Relaxed structures: CdZn2O3

Biaxial strain was applied to CdZn2O3 in the (0001) plane. Positive strain is tensile. Indices refer to the conventional cell of the ordered crystal (P3m1). The atoms and the rest of the lattice relaxed, so that the only stress is the imposed one.

CdZn2O3 (P3m1), relaxed in PBE (GPAW):
{"group": "P3m1", "cell": {"a": 3.373, "c": 16.702}, "sites": [["Cd", "1b", "1/3", "2/3", 0.0022], ["Cd", "1b", "1/3", "2/3", 0.6576], ["O", "1b", "1/3", "2/3", 0.2134], ["O", "1b", "1/3", "2/3", 0.5242], ["O", "1b", "1/3", "2/3", 0.8689], ["O", "1c", "2/3", "1/3", 0.0592], ["O", "1c", "2/3", "1/3", 0.3688], ["O", "1c", "2/3", "1/3", 0.7146], ["Zn", "1b", "1/3", "2/3", 0.3325], ["Zn", "1c", "2/3", "1/3", 0.1772], ["Zn", "1c", "2/3", "1/3", 0.488], ["Zn", "1c", "2/3", "1/3", 0.8326]]}

CdZn2O3 (P3m1), -2% biaxial strain in the (0001) plane, relaxed in PBE (GPAW):
{"group": "P3m1", "cell": {"a": 3.305, "c": 16.999}, "sites": [["Cd", "1b", "1/3", "2/3", 0.0003], ["Cd", "1b", "1/3", "2/3", 0.6559], ["O", "1b", "1/3", "2/3", 0.2148], ["O", "1b", "1/3", "2/3", 0.5257], ["O", "1b", "1/3", "2/3", 0.8703], ["O", "1c", "2/3", "1/3", 0.0606], ["O", "1c", "2/3", "1/3", 0.3702], ["O", "1c", "2/3", "1/3", 0.7161], ["Zn", "1b", "1/3", "2/3", 0.3314], ["Zn", "1c", "2/3", "1/3", 0.1759], ["Zn", "1c", "2/3", "1/3", 0.4869], ["Zn", "1c", "2/3", "1/3", 0.8314]]}

CdZn2O3 (P3m1), -1% biaxial strain in the (0001) plane, relaxed in PBE (GPAW):
{"group": "P3m1", "cell": {"a": 3.339, "c": 16.852}, "sites": [["Cd", "1b", "1/3", "2/3", 0.0012], ["Cd", "1b", "1/3", "2/3", 0.6567], ["O", "1b", "1/3", "2/3", 0.2141], ["O", "1b", "1/3", "2/3", 0.525], ["O", "1b", "1/3", "2/3", 0.8696], ["O", "1c", "2/3", "1/3", 0.0599], ["O", "1c", "2/3", "1/3", 0.3695], ["O", "1c", "2/3", "1/3", 0.7154], ["Zn", "1b", "1/3", "2/3", 0.3319], ["Zn", "1c", "2/3", "1/3", 0.1766], ["Zn", "1c", "2/3", "1/3", 0.4874], ["Zn", "1c", "2/3", "1/3", 0.832]]}

CdZn2O3 (P3m1), +1% biaxial strain in the (0001) plane, relaxed in PBE (GPAW):
{"group": "P3m1", "cell": {"a": 3.406, "c": 16.549}, "sites": [["Cd", "1b", "1/3", "2/3", 0.0032], ["Cd", "1b", "1/3", "2/3", 0.6586], ["O", "1b", "1/3", "2/3", 0.2128], ["O", "1b", "1/3", "2/3", 0.5235], ["O", "1b", "1/3", "2/3", 0.8682], ["O", "1c", "2/3", "1/3", 0.0585], ["O", "1c", "2/3", "1/3", 0.368], ["O", "1c", "2/3", "1/3", 0.7138], ["Zn", "1b", "1/3", "2/3", 0.3331], ["Zn", "1c", "2/3", "1/3", 0.1779], ["Zn", "1c", "2/3", "1/3", 0.4885], ["Zn", "1c", "2/3", "1/3", 0.8332]]}

CdZn2O3 (P3m1), +2% biaxial strain in the (0001) plane, relaxed in PBE (GPAW):
{"group": "P3m1", "cell": {"a": 3.44, "c": 16.392}, "sites": [["Cd", "1b", "1/3", "2/3", 0.0042], ["Cd", "1b", "1/3", "2/3", 0.6595], ["O", "1b", "1/3", "2/3", 0.2121], ["O", "1b", "1/3", "2/3", 0.5228], ["O", "1b", "1/3", "2/3", 0.8676], ["O", "1c", "2/3", "1/3", 0.0578], ["O", "1c", "2/3", "1/3", 0.3673], ["O", "1c", "2/3", "1/3", 0.713], ["Zn", "1b", "1/3", "2/3", 0.3337], ["Zn", "1c", "2/3", "1/3", 0.1786], ["Zn", "1c", "2/3", "1/3", 0.489], ["Zn", "1c", "2/3", "1/3", 0.8338]]}

CdZn2O3 (P3m1), +2% biaxial strain in the (0001) plane, other dimensions held, relaxed in PBE (GPAW):
{"group": "P3m1", "cell": {"a": 3.44, "c": 16.703}, "sites": [["Cd", "1b", "1/3", "2/3", 0.0035], ["Cd", "1b", "1/3", "2/3", 0.6591], ["O", "1b", "1/3", "2/3", 0.2127], ["O", "1b", "1/3", "2/3", 0.5239], ["O", "1b", "1/3", "2/3", 0.8684], ["O", "1c", "2/3", "1/3", 0.0582], ["O", "1c", "2/3", "1/3", 0.3682], ["O", "1c", "2/3", "1/3", 0.7137], ["Zn", "1b", "1/3", "2/3", 0.3329], ["Zn", "1c", "2/3", "1/3", 0.1775], ["Zn", "1c", "2/3", "1/3", 0.4884], ["Zn", "1c", "2/3", "1/3", 0.8329]]}
